Relaxed structures: VSSe

In VSSe, one S atom in 8 was replaced by P, Cl or As. All runs used one cell of 24 atoms, in which the atoms and the lattice relaxed.

VSSe (P63mc), relaxed in PBE+D3(BJ) (VASP):
{"group": "P6_3mc", "cell": {"a": 3.208, "c": 11.822}, "sites": [["S", "2a", 0, 0, 0.4992], ["Se", "2b", "1/3", "2/3", 0.2572], ["V", "2b", "1/3", "2/3", 0.6186]]}

P substituting for S in VSSe (P63mc), 1 in 8, relaxed in PBE+D3(BJ) (VASP):
{"group": "P3m1", "cell": {"a": 6.416, "c": 11.746}, "sites": [["P", "1a", 0, 0, 0.9929], ["S", "1a", 0, 0, 0.4996], ["S", "3d", 0.0005, 0.5003, 0.9979], ["S", "3d", 0.5001, 0.0002, 0.5], ["Se", "1b", "1/3", "2/3", 0.7589], ["Se", "1c", "2/3", "1/3", 0.2564], ["Se", "3d", 0.1667, 0.3334, 0.257], ["Se", "3d", 0.3322, 0.1661, 0.7597], ["V", "1b", "1/3", "2/3", 0.1168], ["V", "1c", "2/3", "1/3", 0.6198], ["V", "3d", 0.1664, 0.3328, 0.6199], ["V", "3d", 0.329, 0.1645, 0.1174]]}

Cl substituting for S in VSSe (P63mc), 1 in 8, spin-polarized, relaxed in PBE+D3(BJ) (VASP):
{"group": "P3m1", "cell": {"a": 6.456, "c": 11.879}, "sites": [["Cl", "1a", 0, 0, 0.0102], ["S", "1a", 0, 0, 0.4999], ["S", "3d", 0.002, 0.501, 0.997], ["S", "3d", 0.5001, 0.0001, 0.4997], ["Se", "1b", "1/3", "2/3", 0.7554], ["Se", "1c", "2/3", "1/3", 0.2687], ["Se", "3d", 0.1639, 0.3277, 0.2526], ["Se", "3d", 0.3328, 0.1664, 0.7553], ["V", "1b", "1/3", "2/3", 0.1214], ["V", "1c", "2/3", "1/3", 0.6187], ["V", "3d", 0.1671, 0.3342, 0.6176], ["V", "3d", 0.3728, 0.1864, 0.1197]]}

As substituting for S in VSSe (P63mc), 1 in 8, spin-polarized, relaxed in PBE+D3(BJ) (VASP):
{"group": "P3m1", "cell": {"a": 6.423, "c": 11.786}, "sites": [["As", "1a", 0, 0, 0.9815], ["S", "1a", 0, 0, 0.4998], ["S", "3d", 0.0005, 0.5003, 0.4995], ["S", "3d", 0.0012, 0.5006, 0.9998], ["Se", "1b", "1/3", "2/3", 0.7581], ["Se", "1c", "2/3", "1/3", 0.2592], ["Se", "3d", 0.1661, 0.3323, 0.2577], ["Se", "3d", 0.3339, 0.167, 0.7581], ["V", "1b", "1/3", "2/3", 0.1185], ["V", "1c", "2/3", "1/3", 0.6175], ["V", "3d", 0.1661, 0.3322, 0.6196], ["V", "3d", 0.3366, 0.1683, 0.1205]]}
